Relaxed structures: VW7

One point defect at a time was put into VW7: W vacancy (site 2 of 4); H interstitial. The perfect cell has 32 atoms. Its lattice was held, and the atoms relaxed.

A neutral W vacancy (site 2 of 4) in VW7 (P4/mmm), 32-atom cell, relaxed in r2SCAN:
{"group": "I4/mmm", "cell": {"a": 8.904, "c": 12.568}, "sites": [["V", "8h", 0.2491, 0.2491, 0], ["W", "2b", 0, 0, 0.5], ["W", "4c", 0, 0.5, 0], ["W", "4d", 0, 0.5, 0.25], ["W", "4e", 0, 0, 0.2479], ["W", "8f", 0.25, 0.25, 0.25], ["W", "16n", 0, 0.2465, 0.1215], ["W", "16n", 0, 0.2501, 0.3762]]}

A neutral W vacancy (site 2 of 4) in VW7 (P4/mmm), 32-atom cell, relaxed in PBEsol:
{"group": "I4/mmm", "cell": {"a": 8.86, "c": 12.512}, "sites": [["V", "8h", 0.249, 0.249, 0], ["W", "2b", 0, 0, 0.5], ["W", "4c", 0, 0.5, 0], ["W", "4d", 0, 0.5, 0.25], ["W", "4e", 0, 0, 0.2479], ["W", "8f", 0.25, 0.25, 0.25], ["W", "16n", 0, 0.2467, 0.1215], ["W", "16n", 0, 0.2498, 0.3764]]}

A neutral H interstitial in VW7 (P4/mmm), 32-atom cell, relaxed in r2SCAN:
33
Lattice="4.4522 4.4522 6.2841 -4.4522 4.4522 -6.2841 -4.4522 4.4522 6.2841" pbc="T T T"
H -3.956 3.956 -4.827
W -4.483 4.483 -3.138
W -2.239 4.468 -1.598
W -4.468 6.699 -1.592
W -6.688 6.688 -0.052
W -2.244 2.244 -0.046
V -4.469 4.469 -0.042
W -2.244 6.693 -0.047
W -0.017 2.252 1.51
W -2.242 4.464 1.509
W -0.029 6.643 1.507
W -4.465 6.692 1.509
W -6.643 8.933 1.507
W -2.252 8.921 1.51
W -2.244 2.244 3.097
W -4.469 4.469 3.09
W -0.016 4.459 3.102
W -6.689 6.689 3.102
W -2.243 6.693 3.099
W -4.459 8.92 3.102
W -2.241 4.468 4.683
W 2.206 4.468 4.68
W -4.468 6.699 4.68
W -0.016 6.691 4.686
W -2.247 8.921 4.693
W -4.468 11.146 4.683
V -4.492 4.492 6.175
V -0.008 4.469 6.238
W -2.241 6.696 6.237
V -4.469 8.912 6.238
W -0.012 6.694 7.793
W -2.239 8.917 7.793
W -2.241 6.695 9.383

A neutral H interstitial in VW7 (P4/mmm), 32-atom cell, relaxed in PBEsol:
33
Lattice="4.43 4.43 6.2559 -4.43 4.43 -6.2559 -4.43 4.43 6.2559" pbc="T T T"
H -3.943 3.943 -4.81
W -4.461 4.461 -3.121
W -2.227 4.446 -1.588
W -4.446 6.667 -1.582
W -6.656 6.656 -0.05
W -2.233 2.233 -0.045
V -4.448 4.448 -0.042
W -2.232 6.66 -0.047
W -0.016 2.239 1.501
W -2.23 4.442 1.5
W -0.029 6.607 1.499
W -4.442 6.658 1.501
W -6.607 8.889 1.499
W -2.239 8.876 1.501
W -2.232 2.232 3.084
W -4.447 4.447 3.076
W -0.015 4.435 3.089
W -6.657 6.657 3.087
W -2.231 6.66 3.085
W -4.435 8.876 3.089
W -2.23 4.446 4.664
W 2.194 4.446 4.66
W -4.446 6.666 4.66
W -0.016 6.657 4.668
W -2.237 8.876 4.674
W -4.446 11.09 4.664
V -4.471 4.471 6.142
V -0.007 4.446 6.209
W -2.23 6.662 6.209
V -4.446 8.867 6.209
W -0.012 6.66 7.756
W -2.228 8.873 7.756
W -2.23 6.661 9.341
